Monoclinic CaMn4BiO7 from first principles

The starting structure is that of BaErFe4O7 (I-4), with Fe replaced by Mn, Er replaced by Bi, and Ba replaced by Ca.

VASP relaxed the atoms and the lattice in PBE+U, with PBE PAW potentials (O, Ca_pv, Mn_pv, Bi), a 520 eV cutoff, Gaussian smearing of 0.05 eV, U = 3.9 eV on Mn d and 4×4×3 k-points along the computed cell's own vectors. r2SCAN was run once at that geometry, with no U, from the same starting spins. The spins are collinear and spin–orbit coupling is left out, so no moment has an orbital part. An atom's moment is the part within a sphere round it, so the atoms' moments needn't add up to the cell's. In a test, such moments on V to Ni lay typically 0.2 to 0.4 μB from measured ordered moments. In a test, a search of spin orders like the one below ended with antiparallel spins for three in four known antiferromagnets, and with parallel ones for seven in eight ferromagnets.

Computing times, on virtual CPUs of a shared server
Method | k-points | Work | Runs | Total CPU time
PBE+U (VASP) | 4×4×3 | 1 cell of 26 atoms, relaxed | 18 | 10 h
r2SCAN (VASP) | 4×4×3 | 1 cell of 26 atoms, fixed geometry | 1 | 1.9 h
A total includes any relaxation, mostly from another method's geometry, and further runs for band edges, spin states, other properties or references, whose cells and meshes can differ.

A machine-learned potential finds that the relaxed structure, once disturbed, distorts and gains about 45 meV per atom or more. In a metal, r2SCAN tends to overstate moments. The PBE+U formation energy is against the pure elements, each relaxed by the same method but with no U on Mn. It includes the fitted corrections of Wang et al. (2021) that the Materials Project uses: −0.687 eV for each O and −1.668 eV for each Mn. In a test on known compounds, such values lay typically 0.05 eV per atom from measured enthalpies, and over 0.18 in one case of ten. It doesn't show whether the crystal is stable against other compounds.

Net spin moment of the 26-atom cell: PBE+U gives 0.03 μB, r2SCAN gives 0.03 μB
Formation energy: PBE+U gives −2.016 eV/atom
Volume: PBE+U gives 14.43 Å³ per atom

In PBE+U the state given has antiparallel spins that cancel, and no gap or one of under 0.1 eV. Its spins started with sizes of 5 μB on Mn. The cell was doubled to hold this order. The crystal was first relaxed from a start with parallel spins, and two other patterns of signs were then tried at that geometry. The lower lay 54 meV per atom of Mn below the first state, so it was relaxed in its turn and is the one given. The first had parallel spins, with a net moment of 38.00 μB for this cell. An order that wasn't tried may lie lower. The relaxation kept the symmetry of the atoms and their starting spins. Any distortions of under 0.02 Å were then averaged out. The crystal started in the space group I-4 and ended in C2. That change may belong to this one state at 0 K, and need not be seen in a sample.

The crystal is monoclinic (C2). Its 26-atom cell in extended XYZ format, in Å:
26
Lattice="-3.2159 3.1737 4.5667 3.2159 -3.1737 4.5667 6.4698 6.3853 0" pbc="T T T"
O -1.099 2.149 4.98
O 1.118 4.218 4.98
O 2.117 1.117 4.119
O 4.333 -1.098 4.119
O 0 0 6.815
O 0 0 2.434
O 0.009 3.183 2.293
O 5.351 2.167 4.98
O 7.569 4.237 4.98
O 2.136 7.484 4.119
O 4.352 5.268 4.119
O 3.235 3.193 2.249
O 3.235 3.193 7.001
O 6.46 3.202 2.293
Ca 0.009 3.183 6.837
Ca 6.46 3.202 6.837
Mn 2.995 1.583 8.107
Mn 0.24 1.61 3.54
Mn 4.822 0.26 5.6
Mn 1.629 -0.241 5.6
Mn 6.23 4.775 3.54
Mn 3.475 4.803 8.107
Mn 4.841 6.626 5.6
Mn 1.648 6.125 5.6
Bi 0 0 9.078
Bi 3.235 3.193 4.511

Spin moments in μB, in the same order of atoms:
PBE+U: 0.00 −0.01 0.02 −0.02 0.04 0.08 0.00 −0.01 0.00 −0.02 0.02 −0.04 −0.08 0.00 0.00 0.00 4.29 −4.28 −4.48 4.48 −4.28 4.29 4.48 −4.48 −0.01 0.00
r2SCAN: −0.01 0.01 0.00 0.00 0.08 0.00 0.00 0.01 −0.01 0.00 0.00 −0.08 0.00 0.00 0.00 0.00 4.07 −4.06 −4.31 4.31 −4.06 4.07 4.31 −4.31 −0.01 0.01